Relaxed structures: CdTeSe2

Superlattices of CdTeSe2 and CdSSe2 were built with (001) interfaces. Each has n planes of Te and then n of S, and n was varied. Indices refer to the conventional cell of the ordered crystal (C2/m). Each stands free: its atoms and lattice relaxed, so the two kinds of layer share one in-plane lattice. The two pure crystals are given unstrained, in the same structure.

CdTeSe2 (C2/m), relaxed in r2SCAN (VASP):
{"group": "C2/m", "cell": {"a": 7.564, "b": 3.997, "c": 7.924, "beta": 117.56}, "sites": [["Cd", "2a", 0, 0, 0], ["Se", "4i", 0.1053, 0.5, 0.7821], ["Te", "2c", 0, 0, 0.5]]}

CdTeSe2 (C2/m), relaxed in PBEsol (VASP):
{"group": "C2/m", "cell": {"a": 7.408, "b": 3.976, "c": 7.839, "beta": 117.59}, "sites": [["Cd", "2a", 0, 0, 0], ["Se", "4i", 0.0999, 0.5, 0.7819], ["Te", "2c", 0, 0, 0.5]]}

CdTeSe2 (C2/m), relaxed in LDA (SIESTA):
{"group": "C2/m", "cell": {"a": 7.195, "b": 4.003, "c": 7.751, "beta": 117.61}, "sites": [["Cd", "2a", 0, 0, 0], ["Se", "4i", 0.0932, 0.5, 0.7855], ["Te", "2c", 0, 0, 0.5]]}

Cd2TeSSe4 (C2/m), 1 + 1 superlattice, unstable to distortion according to a learned potential, relaxed in PBEsol (VASP):
{"group": "C2/m", "cell": {"a": 7.423, "b": 3.81, "c": 13.536, "beta": 90.04}, "sites": [["Cd", "4i", 0.2411, 0, 0.2352], ["S", "2b", 0, 0.5, 0], ["Se", "4i", 0.0308, 0.5, 0.3507], ["Se", "4i", 0.0489, 0, 0.8781], ["Te", "2c", 0, 0, 0.5]]}

Cd2TeSSe4 (C2/m), 1 + 1 superlattice, unstable to distortion according to a learned potential, relaxed in LDA (SIESTA):
{"group": "C2/m", "cell": {"a": 7.203, "b": 3.834, "c": 13.372, "beta": 91.32}, "sites": [["Cd", "4i", 0.2321, 0, 0.2338], ["S", "2b", 0, 0.5, 0], ["Se", "4i", 0.0328, 0.5, 0.3479], ["Se", "4i", 0.0681, 0, 0.879], ["Te", "2c", 0, 0, 0.5]]}

Cd2TeSSe4 (C2/m), 2 + 2 superlattice, unstable to distortion according to a learned potential, relaxed in r2SCAN (VASP):
{"group": "C2/m", "cell": {"a": 7.553, "b": 3.846, "c": 27.342, "beta": 90.97}, "sites": [["Cd", "2b", 0, 0.5, 0], ["Cd", "2d", 0, 0.5, 0.5], ["Cd", "4i", 0.0158, 0, 0.7356], ["S", "4i", 0.2386, 0, 0.3821], ["Se", "4i", 0.1966, 0.5, 0.3194], ["Se", "4i", 0.2122, 0, 0.0567], ["Se", "4i", 0.2185, 0, 0.5572], ["Se", "4i", 0.2342, 0.5, 0.7947], ["Te", "4i", 0.2375, 0.5, 0.1318]]}

Cd2TeSSe4 (C2/m), 2 + 2 superlattice, unstable to distortion according to a learned potential, relaxed in PBEsol (VASP):
{"group": "C2/m", "cell": {"a": 7.425, "b": 3.813, "c": 27.074, "beta": 90.4}, "sites": [["Cd", "2b", 0, 0.5, 0], ["Cd", "2d", 0, 0.5, 0.5], ["Cd", "4i", 0.0192, 0, 0.7349], ["S", "4i", 0.2378, 0, 0.3824], ["Se", "4i", 0.1893, 0.5, 0.3204], ["Se", "4i", 0.2087, 0, 0.0568], ["Se", "4i", 0.2132, 0, 0.5574], ["Se", "4i", 0.2325, 0.5, 0.7939], ["Te", "4i", 0.2375, 0.5, 0.1321]]}

Cd2TeSSe4 (C2/m), 2 + 2 superlattice, unstable to distortion according to a learned potential, relaxed in LDA (SIESTA):
{"group": "C2/m", "cell": {"a": 7.203, "b": 3.834, "c": 26.767, "beta": 90.94}, "sites": [["Cd", "2b", 0, 0.5, 0], ["Cd", "2d", 0, 0.5, 0.5], ["Cd", "4i", 0.0381, 0, 0.7664], ["S", "4i", 0.2302, 0, 0.1169], ["Se", "4i", 0.1612, 0.5, 0.1782], ["Se", "4i", 0.1989, 0, 0.4436], ["Se", "4i", 0.2021, 0, 0.9431], ["Se", "4i", 0.2398, 0.5, 0.7085], ["Te", "4i", 0.2293, 0.5, 0.367]]}

CdSSe2 (C2/m), unstable to distortion according to a learned potential, relaxed in PBEsol (VASP):
{"group": "C2/m", "cell": {"a": 7.464, "b": 3.645, "c": 7.453, "beta": 118.1}, "sites": [["Cd", "2a", 0, 0, 0], ["S", "2d", 0, 0.5, 0.5], ["Se", "4i", 0.1699, 0, 0.7586]]}

CdSSe2 (C2/m), unstable to distortion according to a learned potential, relaxed in LDA (SIESTA):
{"group": "C2/m", "cell": {"a": 7.23, "b": 3.66, "c": 7.162, "beta": 115.36}, "sites": [["Cd", "2a", 0, 0, 0], ["S", "2d", 0, 0.5, 0.5], ["Se", "4i", 0.1849, 0, 0.7575]]}
